Relaxed structures: Sb2S

In Sb2S at 6 GPa, every S atom was replaced by O, Se or Te. Each began in the structure of Sb2S, and the atoms and the lattice relaxed at 6 GPa within its symmetry.

Sb2O (Cmce), at 6 GPa, relaxed in PBEsol (VASP):
{"group": "Cmce", "cell": {"a": 3.99, "b": 11.259, "c": 10.8}, "sites": [["O", "8f", 0, 0.2121, 0.5596], ["Sb", "8f", 0, 0.0005, 0.156], ["Sb", "8f", 0, 0.2477, 0.3753]]}

Sb2Se (Cmce), at 6 GPa, relaxed in PBEsol (VASP):
{"group": "Cmce", "cell": {"a": 3.856, "b": 13.427, "c": 10.985}, "sites": [["Sb", "8f", 0, 0.0067, 0.8687], ["Sb", "8f", 0, 0.166, 0.3733], ["Se", "8f", 0, 0.1703, 0.6167]]}

Sb2Te (Cmce), at 6 GPa, relaxed in PBEsol (VASP):
{"group": "Cmce", "cell": {"a": 4.271, "b": 13.101, "c": 11.259}, "sites": [["Sb", "8f", 0, 0.0012, 0.1272], ["Sb", "8f", 0, 0.1609, 0.3711], ["Te", "8f", 0, 0.1681, 0.6241]]}
